Relaxed structures: HfSn2S5Se

Biaxial strain was applied to a sheet of HfSn2S5Se in its plane. Positive strain is tensile. Only the atoms relaxed in the strained cells.

A sheet of HfSn2S5Se, relaxed in PBEsol (VASP):
9
Lattice="9.6952 0.0004 0 -0.6871 3.5845 0 0 0 16.1106" pbc="T T F"
Se 4.952 2.807 6.522
S 2.079 0.399 6.568
S 8.251 1.582 6.669
Sn 0.012 0.002 8.039
Sn 2.789 2.393 8.018
Hf 6.231 1.194 8.261
S 0.694 1.991 9.505
S 4.103 0.786 9.556
S 6.921 3.185 9.612

A sheet of HfSn2S5Se, -2.4% biaxial strain in its plane, relaxed in PBEsol (VASP):
9
Lattice="9.4627 0.0004 0 -0.6706 3.4985 0 0 0 16.1106" pbc="T T F"
S 2.03 0.389 6.539
Se 4.838 2.741 6.486
S 8.051 1.543 6.628
Sn 0.006 0.001 8.036
Sn 2.724 2.336 8.022
Hf 6.08 1.165 8.256
S 0.675 1.943 9.534
S 4.002 0.767 9.598
S 6.761 3.11 9.65

A sheet of HfSn2S5Se, -1.2% biaxial strain in its plane, relaxed in PBEsol (VASP):
9
Lattice="9.579 0.0004 0 -0.6789 3.5415 0 0 0 16.1106" pbc="T T F"
Se 4.896 2.774 6.504
S 2.054 0.394 6.553
S 8.151 1.563 6.649
Sn 0.009 0.002 8.038
Sn 2.756 2.364 8.019
Hf 6.156 1.18 8.259
S 0.685 1.967 9.519
S 4.052 0.777 9.576
S 6.841 3.147 9.632

A sheet of HfSn2S5Se, +1.2% biaxial strain in its plane, relaxed in PBEsol (VASP):
9
Lattice="9.8117 0.0004 0 -0.6954 3.6275 0 0 0 16.1106" pbc="T T F"
Se 5.006 2.84 6.539
S 2.104 0.403 6.585
S 8.353 1.601 6.689
Sn 0.016 0.003 8.041
Sn 2.821 2.421 8.018
Hf 6.307 1.209 8.261
S 4.155 0.797 9.536
S 0.703 2.015 9.491
S 6.999 3.222 9.59

A sheet of HfSn2S5Se, +2.4% biaxial strain in its plane, relaxed in PBEsol (VASP):
9
Lattice="9.928 0.0004 0 -0.7036 3.6705 0 0 0 16.1106" pbc="T T F"
S 2.129 0.408 6.604
Se 5.059 2.872 6.555
S 8.456 1.621 6.71
Sn 0.02 0.004 8.044
Sn 2.854 2.45 8.019
Hf 6.382 1.223 8.258
S 4.21 0.807 9.515
S 0.713 2.039 9.479
S 7.076 3.259 9.565
